Relaxed structures: LiInHf2O6

Hydrostatic pressure was applied to LiInHf2O6. The atoms and the lattice relaxed at each pressure.

LiInHf2O6 (Pmm2), at 3 GPa, relaxed in PBEsol (VASP):
{"group": "Pmm2", "cell": {"a": 3.521, "b": 7.916, "c": 4.859}, "sites": [["Hf", "2h", 0.5, 0.2437, 0.4181], ["In", "1a", 0, 0, 0.8717], ["Li", "1b", 0, 0.5, 0.6349], ["O", "1c", 0.5, 0, 0.5676], ["O", "1d", 0.5, 0.5, 0.4263], ["O", "2g", 0, 0.2564, 0.6034], ["O", "2h", 0.5, 0.1694, 0.0381]]}

LiInHf2O6 (Pmm2), at 6 GPa, relaxed in PBEsol (VASP):
{"group": "Pmm2", "cell": {"a": 3.508, "b": 7.91, "c": 4.74}, "sites": [["Hf", "2h", 0.5, 0.2449, 0.4199], ["In", "1a", 0, 0, 0.8728], ["Li", "1b", 0, 0.5, 0.6429], ["O", "1c", 0.5, 0, 0.5595], ["O", "1d", 0.5, 0.5, 0.4257], ["O", "2g", 0, 0.258, 0.6088], ["O", "2h", 0.5, 0.1706, 0.0307]]}

LiInHf2O6 (Pmm2), at 12 GPa, relaxed in PBEsol (VASP):
{"group": "Pmm2", "cell": {"a": 3.669, "b": 8.017, "c": 4.158}, "sites": [["Hf", "2h", 0.5, 0.2498, 0.4497], ["In", "1a", 0, 0, 0.8779], ["Li", "1b", 0, 0.5, 0.6609], ["O", "1c", 0.5, 0, 0.5153], ["O", "1d", 0.5, 0.5, 0.4523], ["O", "2g", 0, 0.2615, 0.6112], ["O", "2h", 0.5, 0.1802, 0.9957]]}
